Crystal record: NaCdCO3F (P-6m2)

NaCdCO3F was modelled from KCdCO3F (P-6m2) by replacing K by Na.

How was it computed?
VASP relaxed the cell in r2SCAN, with PBE PAW potentials (C, O, F, Na_pv, Cd), a 520 eV cutoff, Gaussian smearing of 0.02 eV. That geometry also served for the hybrid HSE06@PBE (GPAW). A copy was also relaxed with PBEsol (VASP).

Computing times, on virtual CPUs of a shared Intel Xeon server
Method | k-points | One run
r2SCAN (VASP) | 6×6×6 | not given
r2SCAN (GPAW) | 6×6×6 | 2.2 min on 6 CPUs
PBEsol (VASP) | 6×6×6 | not given
r2SCAN+D4 (VASP) | 6×6×6 | not given
HSE06@PBE (GPAW) | 4×4×4 | 4 min on 2 CPUs
One run is the wall time to compute the 7-atom cell from scratch, at fixed geometry with those k-points, plus any analysis of its bands, orbitals and charges, which differs between methods.

A machine-learned potential finds that this structure, once disturbed, distorts and gains at least 48 meV per atom. The formation energy's elemental references include diamond-cubic C.

What does the calculation predict?
Band gap (eV): r2SCAN gives 2.88, HSE06@PBE gives 4.01, PBEsol gives 2.09
Formation energy (eV/atom): r2SCAN gives −1.855, PBEsol gives −1.715
Volume per atom (Å³): r2SCAN gives 13.13, PBEsol gives 13.16
Harmonic-mean electron mass (m_e): r2SCAN gives 0.453, PBEsol gives 0.425
Long-wavelength refractive index: PBEsol gives 1.65
Highest TO phonon at Γ (cm⁻¹): PBEsol gives 1441

In r2SCAN the gap is nearly direct; the valence edge is mainly O p; the conduction edge is mainly Cd s. BLYP in the program Quantum ESPRESSO disagrees on the volume per atom, giving 14.15 Å³.

What is known of its stability?
At 0 K, PBEsol finds it unstable, with imaginary vibration at the zone centre (down to 190i cm⁻¹).

Where are the atoms?
Hexagonal, P-6m2 (No. 187), with a = 4.989 Å, c = 4.265 Å
C 1d (1/3, 2/3, 1/2)
O 3k (0.1840, 0.3679, 1/2)
F 1e (2/3, 1/3, 0)
Na 1a (0, 0, 0)
Cd 1f (2/3, 1/3, 1/2)

C has 3 O at 1.29 Å.